Relaxed structures: AgCoO2

One point defect at a time was put into AgCoO2: O vacancy; Ag vacancy; Co-on-Ag antisite. The perfect cell has 28 atoms. Its lattice was held, and the atoms relaxed.

A neutral O vacancy in AgCoO2 (R-3m), 28-atom cell, relaxed in PBEsol (VASP):
{"group": "R3", "cell": {"a": 7.522, "c": 18.335}, "sites": [["Ag", "3a", 0, 0, 0.3932], ["Ag", "9b", 0.0502, 0.2398, 0.0971], ["Ag", "9b", 0.1422, 0.7167, 0.4296], ["Co", "3a", 0, 0, 0.9298], ["Co", "9b", 0.0481, 0.2364, 0.5958], ["Co", "9b", 0.1487, 0.7134, 0.9306], ["O", "3a", 0, 0, 0.5429], ["O", "9b", 0.0453, 0.237, 0.9815], ["O", "9b", 0.0474, 0.2342, 0.2134], ["O", "9b", 0.1423, 0.7146, 0.5445], ["O", "9b", 0.1448, 0.7151, 0.3144]]}

A neutral Ag vacancy in AgCoO2 (R-3m), 28-atom cell, spin-polarized, relaxed in PBEsol (VASP):
{"group": "R-3", "cell": {"a": 7.522, "c": 18.335}, "sites": [["Ag", "18f", 0.0503, 0.2415, 0.6664], ["Co", "3b", 0, 0, 0.5], ["Co", "18f", 0.0478, 0.2363, 0.1666], ["O", "6c", 0, 0, 0.1175], ["O", "18f", 0.0488, 0.2389, 0.5517], ["O", "18f", 0.0491, 0.2402, 0.7812]]}

A neutral Co-on-Ag antisite in AgCoO2 (R-3m), 28-atom cell, spin-polarized, relaxed in PBEsol (VASP):
{"group": "R-3", "cell": {"a": 7.522, "c": 18.335}, "sites": [["Ag", "18f", 0.0508, 0.2423, 0.6675], ["Co", "3a", 0, 0, 0], ["Co", "3b", 0, 0, 0.5], ["Co", "18f", 0.0481, 0.2369, 0.1646], ["O", "6c", 0, 0, 0.1023], ["O", "18f", 0.0422, 0.2366, 0.5516], ["O", "18f", 0.0471, 0.2342, 0.7835]]}
